Computed properties of CoCuPtAl2 (Pmn21)

This crystal was modelled from CoAg2Al2 (Imm2; itself made from Al by substitution) by replacing Ag by Cu, then making a 2 + 2 superlattice of Cu and Pt (010) planes (on the ordered crystal's own axes).

Method
The geometry is from r2SCAN (VASP, 500 eV cutoff) under symmetry constraints. Values from PBEsol (VASP) and the machine-learned potential PET-OMat-S follow a separate relaxation.

Computing times, on virtual CPUs of a shared Intel Xeon server
Method | k-points | One run
r2SCAN (VASP) | 11×4×2 | not given
r2SCAN (GPAW) | 11×4×2 | 32 min on 8 CPUs
PBEsol (VASP) | 11×4×2 | not given
v2-sregTM (VASP) | 11×4×2 | not given
TPSS (VASP) | 11×4×2 | not given
PET-OMat-S | n/a | under 1 s on 1 CPU
One run is the wall time to compute the 20-atom cell from scratch, at fixed geometry with those k-points, plus any analysis of its bands, orbitals and charges, which differs between methods.

The properties listed below are for a state with no moment on Co. The density of states is a broadened average over interpolated bands, and can be 20% or more from the value at the Fermi level itself.

Structure
The crystal is orthorhombic (Pmn21). Its primitive cell in extended XYZ format, in Å:
20
Lattice="0 2.7819 0 0 0 7.0746 13.2639 0 0" pbc="T T T"
Al 0.152 0 7.062
Al 0.219 0 3.487
Al 6.784 1.391 1.781
Al 6.851 1.391 5.356
Al 5.209 0 7.035
Al 5.299 0 3.635
Al 11.841 1.391 1.808
Al 11.931 1.391 5.209
Co 7.782 0 0.026
Co 7.761 0 3.576
Co 1.15 1.391 1.743
Co 1.129 1.391 5.267
Pt 10.776 0 6.976
Pt 4.144 1.391 1.867
Pt 2.62 0 6.989
Pt 9.252 1.391 1.855
Cu 10.617 0 3.604
Cu 3.985 1.391 5.239
Cu 2.621 0 3.586
Cu 9.253 1.391 5.257

Stability
At 0 K, PET-OMat-S finds no imaginary vibration in a supercell of 80 atoms.

Properties
Property | Method and value
Formation energy (eV/atom) | r2SCAN gives −0.320, PBEsol gives −0.345, PET-OMat-S gives −0.345
Volume per atom (Å³) | r2SCAN gives 13.05, PBEsol gives 12.97, PET-OMat-S gives 13.44
Bulk modulus (GPa) | PET-OMat-S gives 147
Density of states within 0.4 eV of E_F (states/eV per atom) | r2SCAN gives 0.49, PBEsol gives 0.57

It has no band gap in r2SCAN, and the states at the Fermi level are mainly Co d and Pt d.